Relaxed structures: LaYGa2O6

In LaYGa2O6, every Ga atom was replaced by Sc or Ti. Each began in the structure of LaYGa2O6, and the atoms and the lattice relaxed within its symmetry.

LaYSc2O6 (P4/mmm), held on the lattice of LaYGa2O6, relaxed in PBEsol (VASP):
{"group": "P4/mmm", "cell": {"a": 5.418, "c": 3.823}, "sites": [["La", "1d", 0.5, 0.5, 0.5], ["O", "2e", 0, 0.5, 0.5], ["O", "4j", 0.2453, 0.2453, 0], ["Sc", "2f", 0, 0.5, 0], ["Y", "1b", 0, 0, 0.5]]}
